Relaxed structures: IrGe4

In IrGe4, one Ge atom in 24 (site 2 of 3) was replaced by As or Sn. All runs used one cell of 30 atoms, in which the atoms and the lattice relaxed.

As substituting for Ge (site 2 of 3) in IrGe4 (P3121), 1 in 24, relaxed in r2SCAN:
30
Lattice="6.2572 0 0 -3.1286 5.3838 0.0077 0 0.0223 15.5913" pbc="T T T"
Ir 2.142 3.67 0.009
Ge 2.331 1.167 0.387
Ge -0.225 0.405 1.292
Ge -1.918 3.317 1.299
Ge 0.934 3.971 2.209
Ir -1.136 5.382 2.624
Ge 4.068 1.409 2.991
Ge 1.18 2.062 3.897
Ge 2.882 4.984 3.887
Ge -0.827 4.206 4.828
Ir 5.254 1.709 5.224
Ge 2.965 2.84 5.544
Ge 0.526 0.009 6.496
As 3.872 0.009 6.496
Ge -0.164 2.562 7.456
Ir 2.125 3.693 7.776
Ge 2.302 1.197 8.172
Ge 6.011 0.418 9.114
Ge 4.309 3.34 9.104
Ge 0.939 3.993 10.009
Ir 1.992 0.02 10.377
Ge 4.063 1.431 10.792
Ge 1.21 2.085 11.701
Ge 2.903 4.997 11.709
Ge -0.797 4.236 12.614
Ir -0.986 1.732 12.991
Ge 3.003 2.812 13.387
Ge 0.483 0.02 14.292
Ge 3.87 0.02 14.292
Ge -0.126 2.613 15.205

As substituting for Ge (site 2 of 3) in IrGe4 (P3121), 1 in 24, relaxed in PBEsol:
30
Lattice="6.224 0 0 -3.112 5.3566 0.0042 0 0.0122 15.5542" pbc="T T T"
Ir 2.137 3.662 0.007
Ge 2.341 1.169 0.401
Ge -0.248 0.447 1.29
Ge -1.917 3.319 1.292
Ge 0.916 3.935 2.189
Ir -1.139 5.355 2.613
Ge 4.031 1.419 2.994
Ge 1.163 2.034 3.888
Ge 2.845 4.914 3.874
Ge -0.801 4.174 4.795
Ir 5.229 1.689 5.208
Ge 2.947 2.795 5.549
Ge 0.556 0.005 6.481
As 3.864 0.005 6.481
Ge -0.165 2.572 7.417
Ir 2.117 3.678 7.758
Ge 2.311 1.193 8.171
Ge 5.957 0.452 9.092
Ge 4.275 3.333 9.078
Ge 0.919 3.948 9.972
Ir 1.973 0.012 10.353
Ge 4.028 1.432 10.777
Ge 1.195 2.048 11.674
Ge 2.864 4.92 11.676
Ge -0.771 4.198 12.565
Ir -0.975 1.705 12.959
Ge 2.985 2.767 13.369
Ge 0.527 0.011 14.258
Ge 3.869 0.011 14.258
Ge -0.127 2.612 15.152

As substituting for Ge (site 2 of 3) in IrGe4 (P3121), 1 in 24, relaxed in HSE06:
30
Lattice="6.2349 0 0 -3.1174 5.367 0.0091 0 0.0266 15.5523" pbc="T T T"
Ir 2.133 3.654 0.01
Ge 2.34 1.165 0.401
Ge -0.23 0.41 1.288
Ge -1.916 3.315 1.297
Ge 0.919 3.945 2.19
Ir -1.128 5.365 2.62
Ge 4.043 1.418 2.998
Ge 1.171 2.047 3.886
Ge 2.868 4.961 3.878
Ge -0.807 4.191 4.808
Ir 5.231 1.707 5.214
Ge 2.949 2.818 5.543
Ge 0.533 0.011 6.48
As 3.867 0.011 6.48
Ge -0.168 2.571 7.427
Ir 2.114 3.682 7.756
Ge 2.31 1.198 8.162
Ge 5.986 0.428 9.091
Ge 4.288 3.342 9.083
Ge 0.926 3.971 9.972
Ir 1.99 0.024 10.349
Ge 4.036 1.444 10.779
Ge 1.202 2.074 11.673
Ge 2.888 4.98 11.681
Ge -0.777 4.224 12.568
Ir -0.985 1.735 12.96
Ge 2.988 2.794 13.367
Ge 0.491 0.024 14.256
Ge 3.866 0.024 14.256
Ge -0.13 2.621 15.155

Sn substituting for Ge (site 2 of 3) in IrGe4 (P3121), 1 in 24, relaxed in r2SCAN:
30
Lattice="6.24 0 0 -3.12 5.4494 -0.0062 0 -0.018 15.6773" pbc="T T T"
Ge 2.319 1.209 0.37
Ge -0.232 0.406 1.285
Ge -1.922 3.366 1.28
Ge 0.953 4.031 2.206
Ir 1.984 0.001 2.569
Ge 4.059 1.441 2.96
Ge 1.237 2.095 3.881
Ge 2.881 5.066 3.88
Ge -0.888 4.185 4.712
Ir -0.945 1.735 5.172
Ge 3.012 2.836 5.624
Ge 0.476 -0.008 6.532
Sn 3.747 -0.008 6.532
Ge -0.108 2.599 7.434
Ir 2.175 3.7 7.886
Ge 2.232 1.249 8.346
Ge 6.001 0.369 9.179
Ge -1.883 3.339 9.177
Ge 0.939 3.993 10.098
Ir -1.137 5.433 10.489
Ge 4.073 1.403 10.852
Ge 1.198 2.068 11.779
Ge 2.888 5.029 11.773
Ge -0.801 4.225 12.688
Ir -0.988 1.711 13.073
Ge 2.991 2.812 13.455
Ge 0.457 -0.017 14.371
Ge 3.844 -0.017 14.371
Ge -0.129 2.604 15.281
Ir 2.132 3.706 15.663

Sn substituting for Ge (site 2 of 3) in IrGe4 (P3121), 1 in 24, relaxed in PBEsol:
30
Lattice="6.2069 0 0 -3.1034 5.4222 -0.0061 0 -0.0179 15.6387" pbc="T T T"
Ge 2.327 1.213 0.383
Ge -0.255 0.447 1.28
Ge -1.92 3.367 1.279
Ge 0.929 4.002 2.183
Ir 1.961 0.006 2.563
Ge 4.02 1.448 2.972
Ge 1.221 2.073 3.87
Ge 2.841 5 3.872
Ge -0.863 4.158 4.686
Ir -0.935 1.719 5.161
Ge 2.99 2.808 5.622
Ge 0.521 -0.007 6.516
Sn 3.743 -0.007 6.516
Ge -0.113 2.599 7.405
Ir 2.169 3.688 7.865
Ge 2.241 1.25 8.34
Ge 5.945 0.407 9.154
Ge -1.883 3.335 9.157
Ge 0.917 3.959 10.054
Ir -1.142 5.402 10.463
Ge 4.032 1.406 10.843
Ge 1.184 2.041 11.747
Ge 2.848 4.96 11.746
Ge -0.776 4.194 12.643
Ir -0.977 1.692 13.042
Ge 2.972 2.777 13.436
Ge 0.507 -0.016 14.335
Ge 3.844 -0.016 14.335
Ge -0.132 2.613 15.229
Ir 2.127 3.698 15.623

Sn substituting for Ge (site 2 of 3) in IrGe4 (P3121), 1 in 24, relaxed in HSE06:
30
Lattice="6.2255 0 0 -3.1128 5.4363 -0.0077 0 -0.0226 15.6224" pbc="T T T"
Ge 2.331 1.213 0.384
Ge -0.235 0.411 1.28
Ge -1.922 3.368 1.276
Ge 0.937 4.01 2.184
Ir 1.985 0.004 2.562
Ge 4.039 1.451 2.965
Ge 1.227 2.085 3.868
Ge 2.873 5.05 3.864
Ge -0.869 4.175 4.686
Ir -0.947 1.737 5.155
Ge 3.001 2.812 5.617
Ge 0.484 -0.009 6.509
Sn 3.755 -0.009 6.509
Ge -0.112 2.606 7.393
Ir 2.165 3.681 7.855
Ge 2.244 1.243 8.325
Ge 5.986 0.367 9.147
Ge -1.886 3.332 9.143
Ge 0.927 3.967 10.046
Ir -1.128 5.414 10.449
Ge 4.049 1.407 10.827
Ge 1.19 2.05 11.735
Ge 2.878 5.007 11.731
Ge -0.782 4.205 12.627
Ir 5.236 1.707 13.026
Ge 2.976 2.782 13.421
Ge 0.458 -0.021 14.321
Ge 3.842 -0.021 14.321
Ge -0.136 2.613 15.212
Ir 2.123 3.688 15.607
